Relaxed structures: SnWO5

Hydrostatic pressure was applied to SnWO5. The atoms and the lattice relaxed at each pressure.

SnWO5 (Cm), at 2.5 GPa, relaxed in r2SCAN:
{"group": "Cm", "cell": {"a": 12.458, "b": 7.127, "c": 7.106, "beta": 123.44}, "sites": [["O", "2a", 0.038, 0.5, 0.0889], ["O", "2a", 0.0493, 0, 0.9311], ["O", "2a", 0.1606, 0, 0.7057], ["O", "2a", 0.1803, 0.5, 0.6942], ["O", "2a", 0.2889, 0, 0.309], ["O", "2a", 0.3195, 0.5, 0.3555], ["O", "2a", 0.4256, 0.5, 0.0575], ["O", "4b", 0.1189, 0.2269, 0.3358], ["O", "4b", 0.1415, 0.2709, 0.976], ["O", "4b", 0.3584, 0.1869, 0.0626], ["O", "4b", 0.3721, 0.203, 0.7146], ["Sn", "2a", 0.1959, 0.5, 0.4418], ["Sn", "2a", 0.2303, 0, 0.5166], ["Sn", "2a", 0.2515, 0.5, 0.0253], ["W", "2a", 0.241, 0, 0.0153], ["W", "4b", 0.4937, 0.2651, 0.0009]]}

SnWO5 (Cm), at 2.5 GPa, relaxed in PBEsol:
{"group": "Cm", "cell": {"a": 12.388, "b": 7.117, "c": 7.125, "beta": 123.37}, "sites": [["O", "2a", 0.0421, 0.5, 0.0856], ["O", "2a", 0.0441, 0, 0.9333], ["O", "2a", 0.163, 0, 0.7032], ["O", "2a", 0.1751, 0.5, 0.6904], ["O", "2a", 0.2938, 0, 0.3085], ["O", "2a", 0.3229, 0.5, 0.3571], ["O", "2a", 0.4234, 0.5, 0.0656], ["O", "4b", 0.1216, 0.227, 0.3361], ["O", "4b", 0.1424, 0.2631, 0.9753], ["O", "4b", 0.358, 0.1838, 0.0583], ["O", "4b", 0.3745, 0.2059, 0.7132], ["Sn", "2a", 0.2019, 0.5, 0.4502], ["Sn", "2a", 0.2358, 0, 0.5172], ["Sn", "2a", 0.2461, 0.5, 0.023], ["W", "2a", 0.2302, 0, 0.0075], ["W", "4b", 0.4892, 0.2632, 0.0067]]}

SnWO5 (Cm), at 5 GPa, relaxed in r2SCAN:
{"group": "Cm", "cell": {"a": 12.335, "b": 7.092, "c": 7.09, "beta": 123.65}, "sites": [["O", "2a", 0.0408, 0, 0.9271], ["O", "2a", 0.0421, 0.5, 0.0873], ["O", "2a", 0.1622, 0, 0.7001], ["O", "2a", 0.1775, 0.5, 0.6934], ["O", "2a", 0.2953, 0, 0.3084], ["O", "2a", 0.3234, 0.5, 0.3586], ["O", "2a", 0.4256, 0.5, 0.0722], ["O", "4b", 0.1232, 0.2275, 0.3376], ["O", "4b", 0.1422, 0.2639, 0.9754], ["O", "4b", 0.3572, 0.1847, 0.0574], ["O", "4b", 0.374, 0.2061, 0.7113], ["Sn", "2a", 0.2024, 0.5, 0.4511], ["Sn", "2a", 0.2365, 0, 0.5162], ["Sn", "2a", 0.2472, 0.5, 0.0251], ["W", "2a", 0.2273, 0, 0.0043], ["W", "4b", 0.4882, 0.2633, 0.0066]]}

SnWO5 (Cm), at 5 GPa, relaxed in PBEsol:
{"group": "Cm", "cell": {"a": 12.333, "b": 7.083, "c": 7.092, "beta": 123.67}, "sites": [["O", "2a", 0.0739, 0, 0.9267], ["O", "2a", 0.1735, 0, 0.6387], ["O", "2a", 0.2056, 0.5, 0.6917], ["O", "2a", 0.3245, 0, 0.3079], ["O", "2a", 0.3399, 0.5, 0.3014], ["O", "2a", 0.4574, 0, 0.9162], ["O", "2a", 0.4593, 0.5, 0.0724], ["O", "4b", 0.1267, 0.2915, 0.2904], ["O", "4b", 0.1427, 0.3163, 0.9433], ["O", "4b", 0.3579, 0.2374, 0.0253], ["O", "4b", 0.3774, 0.2712, 0.6623], ["Sn", "2a", 0.2531, 0, 0.9746], ["Sn", "2a", 0.2637, 0.5, 0.4826], ["Sn", "2a", 0.2938, 0, 0.5439], ["W", "2a", 0.273, 0.5, 0.9958], ["W", "4b", 0.0115, 0.2371, 0.9925]]}

SnWO5 (Cm), at 10 GPa, relaxed in r2SCAN:
{"group": "Cm", "cell": {"a": 12.298, "b": 6.986, "c": 7.047, "beta": 124.5}, "sites": [["O", "2a", 0.0732, 0, 0.9094], ["O", "2a", 0.1716, 0, 0.646], ["O", "2a", 0.2005, 0.5, 0.6918], ["O", "2a", 0.3301, 0, 0.3142], ["O", "2a", 0.338, 0.5, 0.3079], ["O", "2a", 0.466, 0.5, 0.071], ["O", "2a", 0.47, 0, 0.9529], ["O", "4b", 0.1342, 0.2652, 0.3003], ["O", "4b", 0.1446, 0.3179, 0.9443], ["O", "4b", 0.3619, 0.24, 0.0331], ["O", "4b", 0.3707, 0.2655, 0.6606], ["Sn", "2a", 0.2518, 0.5, 0.4739], ["Sn", "2a", 0.2584, 0, 0.9819], ["Sn", "2a", 0.259, 0, 0.4937], ["W", "2a", 0.285, 0.5, 0.0067], ["W", "4b", 0.0117, 0.2389, 0.9766]]}

SnWO5 (Cm), at 10 GPa, relaxed in PBEsol:
{"group": "Cm", "cell": {"a": 12.265, "b": 6.986, "c": 7.042, "beta": 124.36}, "sites": [["O", "2a", 0.0722, 0, 0.9102], ["O", "2a", 0.1686, 0, 0.643], ["O", "2a", 0.2027, 0.5, 0.6912], ["O", "2a", 0.332, 0, 0.3147], ["O", "2a", 0.3424, 0.5, 0.3107], ["O", "2a", 0.4658, 0.5, 0.0744], ["O", "2a", 0.4708, 0, 0.9573], ["O", "4b", 0.1345, 0.2647, 0.301], ["O", "4b", 0.1446, 0.3185, 0.9452], ["O", "4b", 0.3615, 0.2403, 0.0317], ["O", "4b", 0.372, 0.2637, 0.6603], ["Sn", "2a", 0.2533, 0.5, 0.4718], ["Sn", "2a", 0.2572, 0, 0.4904], ["Sn", "2a", 0.2576, 0, 0.9803], ["W", "2a", 0.2822, 0.5, 0.0046], ["W", "4b", 0.01, 0.2383, 0.9771]]}
